Relaxed structures: InAl3P2As2

Hydrostatic pressure was applied to InAl3P2As2. The atoms and the lattice relaxed at each pressure.

InAl3P2As2 (R3m), relaxed in AM05 (VASP):
{"group": "R3m", "cell": {"a": 4.02, "c": 39.348}, "sites": [["Al", "3a", 0, 0, 0.0011], ["Al", "3a", 0, 0, 0.4966], ["Al", "3a", 0, 0, 0.7512], ["As", "3a", 0, 0, 0.184], ["As", "3a", 0, 0, 0.6887], ["In", "3a", 0, 0, 0.2508], ["P", "3a", 0, 0, 0.4362], ["P", "3a", 0, 0, 0.9413]]}

InAl3P2As2 (R3m), relaxed in LDA (CP2K):
{"group": "R3m", "cell": {"a": 3.984, "c": 39.013}, "sites": [["Al", "3a", 0, 0, 0.0012], ["Al", "3a", 0, 0, 0.4967], ["Al", "3a", 0, 0, 0.7511], ["As", "3a", 0, 0, 0.1839], ["As", "3a", 0, 0, 0.6886], ["In", "3a", 0, 0, 0.2507], ["P", "3a", 0, 0, 0.4363], ["P", "3a", 0, 0, 0.9414]]}

InAl3P2As2 (R3m), at 2 GPa, relaxed in r2SCAN (our DFT code):
{"group": "R3m", "cell": {"a": 3.986, "c": 39.064}, "sites": [["Al", "3a", 0, 0, 0.2489], ["Al", "3a", 0, 0, 0.5034], ["Al", "3a", 0, 0, 0.9987], ["As", "3a", 0, 0, 0.3113], ["As", "3a", 0, 0, 0.8162], ["In", "3a", 0, 0, 0.7494], ["P", "3a", 0, 0, 0.0585], ["P", "3a", 0, 0, 0.5638]]}

InAl3P2As2 (R3m), at 2 GPa, relaxed in PBEsol (our DFT code):
{"group": "R3m", "cell": {"a": 3.979, "c": 38.948}, "sites": [["Al", "3a", 0, 0, 0.2487], ["Al", "3a", 0, 0, 0.5034], ["Al", "3a", 0, 0, 0.9987], ["As", "3a", 0, 0, 0.3113], ["As", "3a", 0, 0, 0.816], ["In", "3a", 0, 0, 0.7493], ["P", "3a", 0, 0, 0.0586], ["P", "3a", 0, 0, 0.5638]]}

InAl3P2As2 (R3m), at 2 GPa, relaxed in AM05 (VASP):
{"group": "R3m", "cell": {"a": 3.985, "c": 39.009}, "sites": [["Al", "3a", 0, 0, 0.2487], ["Al", "3a", 0, 0, 0.5034], ["Al", "3a", 0, 0, 0.9988], ["As", "3a", 0, 0, 0.3113], ["As", "3a", 0, 0, 0.816], ["In", "3a", 0, 0, 0.7493], ["P", "3a", 0, 0, 0.0587], ["P", "3a", 0, 0, 0.5638]]}

InAl3P2As2 (R3m), at 2 GPa, relaxed in HSE06 (VASP):
{"group": "R3m", "cell": {"a": 3.983, "c": 39.029}, "sites": [["Al", "3a", 0, 0, 0.0013], ["Al", "3a", 0, 0, 0.4965], ["Al", "3a", 0, 0, 0.7512], ["As", "3a", 0, 0, 0.1839], ["As", "3a", 0, 0, 0.6887], ["In", "3a", 0, 0, 0.2507], ["P", "3a", 0, 0, 0.4362], ["P", "3a", 0, 0, 0.9414]]}

InAl3P2As2 (R3m), at 2 GPa, relaxed in LDA (CP2K):
{"group": "R3m", "cell": {"a": 3.951, "c": 38.696}, "sites": [["Al", "3a", 0, 0, 0.0013], ["Al", "3a", 0, 0, 0.4967], ["Al", "3a", 0, 0, 0.7512], ["As", "3a", 0, 0, 0.1838], ["As", "3a", 0, 0, 0.6887], ["In", "3a", 0, 0, 0.2506], ["P", "3a", 0, 0, 0.4362], ["P", "3a", 0, 0, 0.9415]]}

InAl3P2As2 (R3m), at 4 GPa, relaxed in r2SCAN (our DFT code):
{"group": "R3m", "cell": {"a": 3.957, "c": 38.778}, "sites": [["Al", "3a", 0, 0, 0.2488], ["Al", "3a", 0, 0, 0.5034], ["Al", "3a", 0, 0, 0.9986], ["As", "3a", 0, 0, 0.3112], ["As", "3a", 0, 0, 0.8162], ["In", "3a", 0, 0, 0.7495], ["P", "3a", 0, 0, 0.0584], ["P", "3a", 0, 0, 0.5638]]}

InAl3P2As2 (R3m), at 4 GPa, relaxed in PBEsol (our DFT code):
{"group": "R3m", "cell": {"a": 3.948, "c": 38.651}, "sites": [["Al", "3a", 0, 0, 0.2487], ["Al", "3a", 0, 0, 0.5034], ["Al", "3a", 0, 0, 0.9986], ["As", "3a", 0, 0, 0.3112], ["As", "3a", 0, 0, 0.8161], ["In", "3a", 0, 0, 0.7494], ["P", "3a", 0, 0, 0.0586], ["P", "3a", 0, 0, 0.5639]]}

InAl3P2As2 (R3m), at 4 GPa, relaxed in AM05 (VASP):
{"group": "R3m", "cell": {"a": 3.954, "c": 38.705}, "sites": [["Al", "3a", 0, 0, 0.2487], ["Al", "3a", 0, 0, 0.5034], ["Al", "3a", 0, 0, 0.9987], ["As", "3a", 0, 0, 0.3112], ["As", "3a", 0, 0, 0.816], ["In", "3a", 0, 0, 0.7493], ["P", "3a", 0, 0, 0.0587], ["P", "3a", 0, 0, 0.5639]]}

InAl3P2As2 (R3m), at 4 GPa, relaxed in HSE06 (VASP):
{"group": "R3m", "cell": {"a": 3.954, "c": 38.745}, "sites": [["Al", "3a", 0, 0, 0.2488], ["Al", "3a", 0, 0, 0.5035], ["Al", "3a", 0, 0, 0.9986], ["As", "3a", 0, 0, 0.3112], ["As", "3a", 0, 0, 0.8161], ["In", "3a", 0, 0, 0.7494], ["P", "3a", 0, 0, 0.0585], ["P", "3a", 0, 0, 0.5639]]}

InAl3P2As2 (R3m), at 4 GPa, relaxed in LDA (CP2K):
{"group": "R3m", "cell": {"a": 3.921, "c": 38.41}, "sites": [["Al", "3a", 0, 0, 0.0014], ["Al", "3a", 0, 0, 0.4966], ["Al", "3a", 0, 0, 0.7512], ["As", "3a", 0, 0, 0.1838], ["As", "3a", 0, 0, 0.6887], ["In", "3a", 0, 0, 0.2505], ["P", "3a", 0, 0, 0.4362], ["P", "3a", 0, 0, 0.9415]]}

InAl3P2As2 (R3m), at 6 GPa, relaxed in r2SCAN (our DFT code):
{"group": "R3m", "cell": {"a": 3.929, "c": 38.518}, "sites": [["Al", "3a", 0, 0, 0.2488], ["Al", "3a", 0, 0, 0.5034], ["Al", "3a", 0, 0, 0.9985], ["As", "3a", 0, 0, 0.3112], ["As", "3a", 0, 0, 0.8162], ["In", "3a", 0, 0, 0.7496], ["P", "3a", 0, 0, 0.0584], ["P", "3a", 0, 0, 0.5639]]}

InAl3P2As2 (R3m), at 6 GPa, relaxed in PBEsol (our DFT code):
{"group": "R3m", "cell": {"a": 3.92, "c": 38.38}, "sites": [["Al", "3a", 0, 0, 0.2486], ["Al", "3a", 0, 0, 0.5034], ["Al", "3a", 0, 0, 0.9986], ["As", "3a", 0, 0, 0.3112], ["As", "3a", 0, 0, 0.8161], ["In", "3a", 0, 0, 0.7495], ["P", "3a", 0, 0, 0.0586], ["P", "3a", 0, 0, 0.564]]}

InAl3P2As2 (R3m), at 6 GPa, relaxed in AM05 (VASP):
{"group": "R3m", "cell": {"a": 3.926, "c": 38.429}, "sites": [["Al", "3a", 0, 0, 0.0014], ["Al", "3a", 0, 0, 0.4965], ["Al", "3a", 0, 0, 0.7514], ["As", "3a", 0, 0, 0.1839], ["As", "3a", 0, 0, 0.6888], ["In", "3a", 0, 0, 0.2506], ["P", "3a", 0, 0, 0.436], ["P", "3a", 0, 0, 0.9414]]}

InAl3P2As2 (R3m), at 6 GPa, relaxed in HSE06 (VASP):
{"group": "R3m", "cell": {"a": 3.927, "c": 38.485}, "sites": [["Al", "3a", 0, 0, 0.2487], ["Al", "3a", 0, 0, 0.5035], ["Al", "3a", 0, 0, 0.9986], ["As", "3a", 0, 0, 0.3112], ["As", "3a", 0, 0, 0.8162], ["In", "3a", 0, 0, 0.7495], ["P", "3a", 0, 0, 0.0585], ["P", "3a", 0, 0, 0.5639]]}

InAl3P2As2 (R3m), at 6 GPa, relaxed in LDA (CP2K):
{"group": "R3m", "cell": {"a": 3.894, "c": 38.149}, "sites": [["Al", "3a", 0, 0, 0.0015], ["Al", "3a", 0, 0, 0.4966], ["Al", "3a", 0, 0, 0.7513], ["As", "3a", 0, 0, 0.1837], ["As", "3a", 0, 0, 0.6888], ["In", "3a", 0, 0, 0.2504], ["P", "3a", 0, 0, 0.4361], ["P", "3a", 0, 0, 0.9416]]}
